Relaxed structures: Au3CuSn4

A uniaxial stress strained Au3CuSn4 along [001]. Positive strain is tensile. Indices refer to the conventional cell of the ordered crystal (Pmma). On the hexagonal axes of the simpler crystal in which Cu and Au aren't told apart, [001] is of the type <10-10>. The atoms and the rest of the lattice relaxed, so that the only stress is the imposed one.

Au3CuSn4 (Pmma), +1% uniaxial strain along [001], relaxed in PBEsol (VASP):
{"group": "Pmma", "cell": {"a": 5.439, "b": 4.203, "c": 15.112}, "sites": [["Au", "2a", 0, 0, 0], ["Au", "4j", 0.0004, 0.5, 0.7419], ["Cu", "2c", 0, 0, 0.5], ["Sn", "2e", 0.25, 0, 0.3484], ["Sn", "2e", 0.25, 0, 0.8328], ["Sn", "2f", 0.25, 0.5, 0.0907], ["Sn", "2f", 0.25, 0.5, 0.5718]]}

Au3CuSn4 (Pmma), +2% uniaxial strain along [001], relaxed in PBEsol (VASP):
{"group": "Pmma", "cell": {"a": 5.435, "b": 4.172, "c": 15.261}, "sites": [["Au", "2a", 0, 0, 0], ["Au", "4j", 0.0004, 0.5, 0.7419], ["Cu", "2c", 0, 0, 0.5], ["Sn", "2e", 0.25, 0, 0.3495], ["Sn", "2e", 0.25, 0, 0.8341], ["Sn", "2f", 0.25, 0.5, 0.0919], ["Sn", "2f", 0.25, 0.5, 0.573]]}

Au3CuSn4 (Pmma), +3% uniaxial strain along [001], relaxed in PBEsol (VASP):
{"group": "Pmma", "cell": {"a": 5.432, "b": 4.137, "c": 15.411}, "sites": [["Au", "2a", 0, 0, 0], ["Au", "4j", 0.0004, 0.5, 0.7419], ["Cu", "2c", 0, 0, 0.5], ["Sn", "2e", 0.25, 0, 0.3507], ["Sn", "2e", 0.25, 0, 0.8355], ["Sn", "2f", 0.25, 0.5, 0.0931], ["Sn", "2f", 0.25, 0.5, 0.5743]]}

Au3CuSn4 (Pmma), +3% uniaxial strain along [001], other dimensions held, relaxed in PBEsol (VASP):
{"group": "Pmma", "cell": {"a": 5.446, "b": 4.23, "c": 15.411}, "sites": [["Au", "2a", 0, 0, 0], ["Au", "4j", 0.0004, 0.5, 0.7421], ["Cu", "2c", 0, 0, 0.5], ["Sn", "2e", 0.25, 0, 0.3488], ["Sn", "2e", 0.25, 0, 0.8336], ["Sn", "2f", 0.25, 0.5, 0.0912], ["Sn", "2f", 0.25, 0.5, 0.5729]]}
